Relaxed structures: Ni5AuZn6

A uniaxial stress strained Ni5AuZn6 along [100]. Positive strain is tensile. Indices refer to the conventional cell of the ordered crystal (Pmmm). On the tetragonal axes of the simpler crystal in which Ni and Au aren't told apart, [100] is of the type <001>. The atoms and the rest of the lattice relaxed, so that the only stress is the imposed one.

Ni5AuZn6 (Pmmm), -1% uniaxial strain along [100], relaxed in PBEsol:
{"group": "Pmmm", "cell": {"a": 3.349, "b": 5.374, "c": 8.065}, "sites": [["Au", "1e", 0, 0.5, 0], ["Ni", "1a", 0, 0, 0], ["Ni", "2q", 0, 0, 0.3411], ["Ni", "2r", 0, 0.5, 0.3381], ["Zn", "2p", 0.5, 0.2525, 0.5], ["Zn", "4v", 0.5, 0.2361, 0.1796]]}

Ni5AuZn6 (Pmmm), -0.5% uniaxial strain along [100], relaxed in PBEsol:
{"group": "Pmmm", "cell": {"a": 3.366, "b": 5.363, "c": 8.048}, "sites": [["Au", "1e", 0, 0.5, 0], ["Ni", "1a", 0, 0, 0], ["Ni", "2q", 0, 0, 0.3409], ["Ni", "2r", 0, 0.5, 0.3382], ["Zn", "2p", 0.5, 0.2523, 0.5], ["Zn", "4v", 0.5, 0.2363, 0.1795]]}

Ni5AuZn6 (Pmmm), +0.5% uniaxial strain along [100], relaxed in PBEsol:
{"group": "Pmmm", "cell": {"a": 3.4, "b": 5.341, "c": 8.016}, "sites": [["Au", "1e", 0, 0.5, 0], ["Ni", "1a", 0, 0, 0], ["Ni", "2q", 0, 0, 0.3405], ["Ni", "2r", 0, 0.5, 0.3385], ["Zn", "2p", 0.5, 0.252, 0.5], ["Zn", "4v", 0.5, 0.2367, 0.1792]]}

Ni5AuZn6 (Pmmm), +1% uniaxial strain along [100], relaxed in PBEsol:
{"group": "Pmmm", "cell": {"a": 3.417, "b": 5.331, "c": 8.001}, "sites": [["Au", "1e", 0, 0.5, 0], ["Ni", "1a", 0, 0, 0], ["Ni", "2q", 0, 0, 0.3403], ["Ni", "2r", 0, 0.5, 0.3386], ["Zn", "2p", 0.5, 0.2519, 0.5], ["Zn", "4v", 0.5, 0.2369, 0.1791]]}

Ni5AuZn6 (Pmmm), +1% uniaxial strain along [100], other dimensions held, relaxed in PBEsol:
{"group": "Pmmm", "cell": {"a": 3.417, "b": 5.352, "c": 8.032}, "sites": [["Au", "1e", 0, 0.5, 0], ["Ni", "1a", 0, 0, 0], ["Ni", "2q", 0, 0, 0.3405], ["Ni", "2r", 0, 0.5, 0.3386], ["Zn", "2p", 0.5, 0.252, 0.5], ["Zn", "4v", 0.5, 0.2368, 0.1792]]}
